Crystal record: Ti2HfS4Se2 (Cm)

Ti2HfS4Se2 was built from Sn2PtS4Se2 (Cm; itself made from SnS2 by substitution) by replacing Sn by Ti, then replacing Pt by Hf.

r2SCAN+D3(BJ): meta-GGA DFT (VASP), gave the structure
HSE06+D3(BJ): hybrid DFT (VASP), at the r2SCAN+D3(BJ) geometry
rev-vdW-DF2: plane-wave DFT (VASP), relaxed for itself

Computing times, on virtual CPUs of a shared Intel Xeon server
Method | k-points | One run
r2SCAN+D3(BJ) (VASP) | 10×6×10 | 4 min on 6 CPUs
rev-vdW-DF2 (VASP) | 10×6×10 | 3.1 min on 6 CPUs
HSE06+D3(BJ) (VASP) | 5×3×5 | 15 min on 16 CPUs
One run is the wall time to compute the 9-atom cell from scratch, at fixed geometry with those k-points, plus any analysis of its bands, orbitals and charges, which differs between methods.

The formation energy's elemental references include the S8 molecule. The density of states is a broadened average over interpolated bands, and can be 20% or more from the value at the Fermi level itself.

Property | r2SCAN+D3(BJ) | HSE06+D3(BJ) | rev-vdW-DF2
Band gap (eV) | 0.24 | 0.69 | 0.00
Formation energy (eV/atom) | −1.580 | n/a | −1.438
Volume per atom (Å³) | 21.10 | n/a | 20.83
Density of states at E_F (states/eV per atom) | n/a | n/a | 0.16

The crystal is monoclinic (Cm). Its primitive cell in POSCAR format:
Ti2HfS4Se2
1.0
0 3.5277 0
0.0056 0 5.8774
9.158 -1.7638 0.009
S Se Ti Hf
4 2 2 1
Direct
0.4408 0.2367 0.8816
0.8847 0.7545 0.7693
0.2227 0.7661 0.4454
0.56 0.7532 0.1201
0.7786 0.2558 0.5573
0.1142 0.2617 0.2285
0.3324 0.9886 0.6649
0.6681 0.9921 0.3362
0.9984 0.9915 0.9967